Relaxed structures: ScPt5Zn4

Films of ScPt5Zn4 were cut with (110) or (101) faces. Each has the bulk's composition, and bare surfaces. Indices refer to the conventional cell of the ordered crystal (P4/mmm). On the tetragonal axes of the simpler crystal in which Sc and Zn aren't told apart, (110) is of the type {110} and (101) is of the type {501}. The in-plane lattice was held at the bulk's, and all atoms relaxed.

ScPt5Zn4 (P4/mmm), relaxed in PBEsol:
{"group": "P4/mmm", "cell": {"a": 2.888, "c": 17.373}, "sites": [["Pt", "1d", 0.5, 0.5, 0.5], ["Pt", "2h", 0.5, 0.5, 0.1104], ["Pt", "2h", 0.5, 0.5, 0.3052], ["Sc", "1a", 0, 0, 0], ["Zn", "2g", 0, 0, 0.2095], ["Zn", "2g", 0, 0, 0.403]]}

The (110) surface of ScPt5Zn4 (P4/mmm), 8.2 Å film, relaxed in r2SCAN:
40
Lattice="17.3732 0 0 0 4.117 0 0 0 19.1269" pbc="T T F"
Sc 0 2.058 6.07
Zn 3.58 2.058 6.27
Zn 13.793 2.058 6.27
Pt 1.953 0 6.535
Pt 15.42 0 6.535
Zn 6.966 2.058 6.459
Zn 10.408 2.058 6.459
Pt 5.219 0 6.651
Pt 8.687 0 6.674
Pt 12.155 0 6.651
Sc 0 0 8.407
Pt 1.788 2.058 8.497
Pt 5.218 2.058 8.536
Pt 12.155 2.058 8.536
Pt 15.585 2.058 8.497
Zn 3.531 0 8.601
Zn 6.95 0 8.59
Zn 10.423 0 8.59
Zn 13.842 0 8.601
Pt 8.687 2.058 8.561
Zn 3.531 2.058 10.526
Zn 6.95 2.058 10.537
Zn 10.423 2.058 10.537
Zn 13.842 2.058 10.526
Pt 1.788 0 10.63
Pt 5.218 0 10.59
Pt 8.687 0 10.566
Pt 12.155 0 10.59
Pt 15.585 0 10.63
Sc 0 2.058 10.719
Pt 5.219 2.058 12.476
Pt 8.687 2.058 12.453
Pt 12.155 2.058 12.476
Pt 1.953 2.058 12.592
Pt 15.42 2.058 12.592
Zn 6.966 0 12.668
Zn 10.408 0 12.668
Zn 3.58 0 12.857
Zn 13.793 0 12.857
Sc 0 0 13.057

The (110) surface of ScPt5Zn4 (P4/mmm), 8.2 Å film, relaxed in PBEsol:
40
Lattice="17.3734 0 0 0 4.0847 0 0 0 19.1269" pbc="T T F"
Sc 0 2.042 6.11
Zn 3.583 2.042 6.303
Zn 13.79 2.042 6.303
Zn 6.966 2.042 6.467
Zn 10.407 2.042 6.467
Pt 1.948 0 6.568
Pt 15.425 0 6.568
Pt 5.223 0 6.667
Pt 8.687 0 6.684
Pt 12.15 0 6.667
Sc 0 0 8.423
Pt 1.787 2.042 8.508
Pt 5.227 2.042 8.544
Pt 12.146 2.042 8.544
Pt 15.587 2.042 8.508
Zn 3.537 0 8.609
Zn 6.956 0 8.594
Zn 10.417 0 8.594
Zn 13.837 0 8.609
Pt 8.687 2.042 8.564
Zn 3.537 2.042 10.518
Zn 6.956 2.042 10.533
Zn 10.417 2.042 10.533
Zn 13.837 2.042 10.518
Pt 1.787 0 10.619
Pt 5.227 0 10.583
Pt 8.687 0 10.563
Pt 12.146 0 10.583
Pt 15.587 0 10.619
Sc 0 2.042 10.704
Pt 8.687 2.042 12.443
Pt 5.223 2.042 12.46
Pt 12.15 2.042 12.46
Pt 1.948 2.042 12.558
Pt 15.425 2.042 12.558
Zn 6.966 0 12.66
Zn 10.407 0 12.66
Zn 3.583 0 12.824
Zn 13.79 0 12.824
Sc 0 0 13.017

The (101) surface of ScPt5Zn4 (P4/mmm), 11.4 Å film, relaxed in r2SCAN:
40
Lattice="17.6154 0 0 0 2.9111 0 0 0 23.8439" pbc="T T F"
Pt 2.409 1.456 6.12
Zn 10.41 0 6.75
Sc 0.441 0 7.015
Pt 5.103 1.456 7.158
Zn 13.885 0 7.463
Pt 8.598 1.456 7.763
Pt 15.944 1.456 7.984
Zn 3.195 0 8.131
Pt 11.921 1.456 8.279
Zn 6.598 0 8.631
Pt 1.125 1.456 9.275
Zn 9.894 0 9.479
Pt 4.569 1.456 9.895
Zn 13.172 0 10.082
Sc 16.606 0 10.278
Pt 7.862 1.456 10.501
Zn 2.575 0 10.941
Pt 11.251 1.456 11.195
Zn 5.973 0 11.606
Pt 14.683 1.456 11.619
Zn 9.273 0 12.238
Pt 0.564 1.456 12.225
Pt 3.996 1.456 12.649
Zn 12.671 0 12.903
Pt 7.385 1.456 13.343
Sc 16.256 0 13.566
Zn 2.075 0 13.761
Pt 10.678 1.456 13.949
Zn 5.352 0 14.365
Pt 14.122 1.456 14.569
Zn 8.649 0 15.213
Pt 3.325 1.456 15.565
Zn 12.052 0 15.713
Pt 16.918 1.456 15.86
Pt 6.649 1.456 16.081
Zn 1.362 0 16.381
Pt 10.144 1.456 16.686
Sc 14.806 0 16.829
Zn 4.836 0 17.094
Pt 12.837 1.456 17.724

The (101) surface of ScPt5Zn4 (P4/mmm), 11.4 Å film, relaxed in PBEsol:
40
Lattice="17.6119 0 0 0 2.8883 0 0 0 23.8439" pbc="T T F"
Pt 2.409 1.444 6.177
Zn 10.399 0 6.791
Sc 0.422 0 7.019
Pt 5.043 1.444 7.186
Zn 13.866 0 7.494
Pt 8.576 1.444 7.798
Pt 15.928 1.444 8.011
Zn 3.153 0 8.199
Pt 11.901 1.444 8.326
Zn 6.566 0 8.637
Pt 1.078 1.444 9.271
Zn 9.883 0 9.509
Pt 4.585 1.444 9.921
Zn 13.211 0 10.092
Sc 16.564 0 10.285
Pt 7.832 1.444 10.506
Zn 2.565 0 10.925
Pt 11.281 1.444 11.197
Zn 5.963 0 11.64
Pt 14.678 1.444 11.672
Zn 9.281 0 12.204
Pt 0.566 1.444 12.172
Pt 3.962 1.444 12.647
Zn 12.679 0 12.919
Pt 7.411 1.444 13.338
Sc 16.291 0 13.559
Zn 2.032 0 13.752
Pt 10.658 1.444 13.923
Zn 5.361 0 14.335
Pt 14.165 1.444 14.573
Zn 8.678 0 15.207
Pt 3.342 1.444 15.518
Zn 12.091 0 15.645
Pt 16.927 1.444 15.833
Pt 6.668 1.444 16.046
Zn 1.377 0 16.35
Pt 10.2 1.444 16.658
Sc 14.822 0 16.825
Zn 4.845 0 17.053
Pt 12.834 1.444 17.667
